NaTh3 (Pm-3m)

NaTh3 was modelled from Th (I4/mmm) by replacing 25% of the Th by Na in an ordered pattern.

How was it computed?
Structure relaxed by r2SCAN in our DFT code. Relaxed separately: PBEsol (our DFT code), r2SCAN+SOC (our DFT code) and the machine-learned potential PET-OMat-S.

Computing times, on virtual CPUs of a shared Intel Xeon (Granite Rapids) server
Method | k-points | One run
r2SCAN (our DFT code) | 8×8×8 | 46 s on 1 CPU
r2SCAN (VASP) | 8×8×8 | not given
PBEsol (our DFT code) | 8×8×8 | 34 s on 1 CPU
r2SCAN+SOC (our DFT code) | 8×8×8 | 60 s on 8 CPUs
PET-OMat-S | n/a | under 1 s on 1 CPU
One run is the wall time to compute the 4-atom cell from scratch, at fixed geometry with those k-points, plus any analysis of its bands, orbitals and charges, which differs between methods.

The density of states is a broadened average over interpolated bands, and can be 20% or more from the value at the Fermi level itself.

Where are the atoms?
The crystal is cubic (Pm-3m). Its primitive cell in extended XYZ format, in Å:
4
Lattice="3.5593 -3.5593 0 3.5593 3.5593 0 0 0 5.0337" pbc="T T T"
Na 0 0 0
Th 1.78 1.78 2.517
Th 3.559 0 0
Th 1.78 -1.78 2.517

What does the calculation predict?
Property | Method and value
Formation energy (eV/atom) | r2SCAN gives 0.393, PBEsol gives 0.417, r2SCAN+SOC gives 0.405, PET-OMat-S gives 0.361
Volume per atom (Å³) | r2SCAN gives 31.89, PBEsol gives 30.26, r2SCAN+SOC gives 32.07, PET-OMat-S gives 32.07
Bulk modulus (GPa) | PBEsol gives 49, PET-OMat-S gives 44
Density of states at E_F (states/eV per atom) | r2SCAN gives 1.42, PBEsol gives 1.51, r2SCAN+SOC gives 1.29
Shear modulus (GPa) | PBEsol gives 23, PET-OMat-S gives 22
Debye temperature from elasticity (K) | PBEsol gives 163, PET-OMat-S gives 161
Highest phonon at Γ (cm⁻¹) | PBEsol gives 197, PET-OMat-S gives 185

It has no band gap in r2SCAN, and the states at the Fermi level are mainly Th d and Th f.

What is known of its stability?
At 0 K, PBEsol finds no imaginary vibration at the zone centre. In r2SCAN it is unstable against its elements.